Crystal record: TiIrRhIn (I-4m2)

TiIrRhIn was derived from TiIrRhGa (I-4m2) by replacing Ga by In.

We optimised the atoms and lattice with plane-wave r2SCAN in our DFT code, keeping the symmetry. We then ran RPA@r2SCAN (VASP) on the result. For comparison we relaxed it with the hybrid HSE06 (our DFT code) and PBEsol (our DFT code).

Computing times, on virtual CPUs of a shared AMD EPYC server
Method | k-points | One run
r2SCAN (our DFT code) | 13×13×13 | 95 s on 1 CPU
r2SCAN (GPAW) | 13×13×13 | not given
PBEsol (our DFT code) | 13×13×13 | 61 s on 1 CPU
OFR2 (VASP) | 13×13×13 | not given
r2SCAN+SOC (our DFT code) | 13×13×13 | 3.1 min on 1 CPU
HSE06 (our DFT code) | 11×11×11 | 46 s on 8 CPUs
RPA@r2SCAN (VASP) | n/a | not given
One run is the wall time to compute the 4-atom cell from scratch, at fixed geometry with those k-points, plus any analysis of its bands, orbitals and charges, which differs between methods. The RPA's time for a cell covers about twenty starts of its program, on the primitive cell and several k-meshes, which count as one run.

The RPA's numerical error is about 5 meV per atom in a crystal with a clear gap and 15 in one without, or at times three times that, so it doesn't resolve smaller differences. The Fermi velocity is from interpolated bands, which at times puts it 10 to 20% too low. HSE06 tends to make a metal's bands too wide and its moments too large, so a GGA is often nearer to measurement. The density of states is a broadened average over interpolated bands, and can be 20% or more from the value at the Fermi level itself.

The crystal is tetragonal (I-4m2). Its primitive cell in extended XYZ format, in Å:
4
Lattice="-2.1094 2.1094 3.502 2.1094 -2.1094 3.502 2.1094 2.1094 -3.502" pbc="T T T"
Ti 0 0 0
In 0 0 3.502
Rh 2.109 0 1.751
Ir 0 2.109 1.751

Formation energy (eV/atom): r2SCAN gives −0.731, HSE06 gives −0.850, PBEsol gives −0.635, RPA@r2SCAN gives −0.692
Volume per atom (Å³): r2SCAN gives 15.58, HSE06 gives 15.43, PBEsol gives 15.34
Density of states at E_F (states/eV per atom): r2SCAN gives 0.28, HSE06 gives 0.23, PBEsol gives 0.30
Highest phonon at Γ (cm⁻¹): PBEsol gives 242
Mean Fermi velocity (10⁵ m/s): r2SCAN gives 6.6, HSE06 gives 7.9, PBEsol gives 6.3

It has no band gap in r2SCAN, and the states at the Fermi level are mainly Ti d and Rh d. It has none in HSE06 either.

At 0 K, PBEsol finds no imaginary vibration at the zone centre.